Relaxed structures: K4Cl3Br

Biaxial strain was applied to K4Cl3Br in the (010) plane. Positive strain is tensile. Indices refer to the conventional cell of the ordered crystal (Pmmm). On the cubic axes of the simpler crystal in which Cl and Br aren't told apart, (010) is of the type {110}. The atoms and the rest of the lattice relaxed, so that the only stress is the imposed one.

K4Cl3Br (Pmmm), -2.4% biaxial strain in the (010) plane, relaxed in LDA (VASP):
{"group": "Pmmm", "cell": {"a": 3.606, "b": 5.327, "c": 10.181}, "sites": [["Br", "1b", 0.5, 0, 0], ["Cl", "1d", 0.5, 0, 0.5], ["Cl", "2t", 0.5, 0.5, 0.2535], ["K", "1e", 0, 0.5, 0], ["K", "1g", 0, 0.5, 0.5], ["K", "2q", 0, 0, 0.2583]]}

K4Cl3Br (Pmmm), -1.2% biaxial strain in the (010) plane, relaxed in LDA (VASP):
{"group": "Pmmm", "cell": {"a": 3.651, "b": 5.278, "c": 10.306}, "sites": [["Br", "1b", 0.5, 0, 0], ["Cl", "1d", 0.5, 0, 0.5], ["Cl", "2t", 0.5, 0.5, 0.2538], ["K", "1e", 0, 0.5, 0], ["K", "1g", 0, 0.5, 0.5], ["K", "2q", 0, 0, 0.2584]]}

K4Cl3Br (Pmmm), +1.2% biaxial strain in the (010) plane, relaxed in LDA (VASP):
{"group": "Pmmm", "cell": {"a": 3.739, "b": 5.18, "c": 10.556}, "sites": [["Br", "1b", 0.5, 0, 0], ["Cl", "1d", 0.5, 0, 0.5], ["Cl", "2t", 0.5, 0.5, 0.2546], ["K", "1e", 0, 0.5, 0], ["K", "1g", 0, 0.5, 0.5], ["K", "2q", 0, 0, 0.2585]]}

K4Cl3Br (Pmmm), +2.4% biaxial strain in the (010) plane, relaxed in LDA (VASP):
{"group": "Pmmm", "cell": {"a": 3.784, "b": 5.13, "c": 10.681}, "sites": [["Br", "1b", 0.5, 0, 0], ["Cl", "1d", 0.5, 0, 0.5], ["Cl", "2t", 0.5, 0.5, 0.2549], ["K", "1e", 0, 0.5, 0], ["K", "1g", 0, 0.5, 0.5], ["K", "2q", 0, 0, 0.2586]]}

K4Cl3Br (Pmmm), +2.4% biaxial strain in the (010) plane, other dimensions held, relaxed in LDA (VASP):
{"group": "Pmmm", "cell": {"a": 3.784, "b": 5.226, "c": 10.681}, "sites": [["Br", "1b", 0.5, 0, 0], ["Cl", "1d", 0.5, 0, 0.5], ["Cl", "2t", 0.5, 0.5, 0.2551], ["K", "1e", 0, 0.5, 0], ["K", "1g", 0, 0.5, 0.5], ["K", "2q", 0, 0, 0.2588]]}
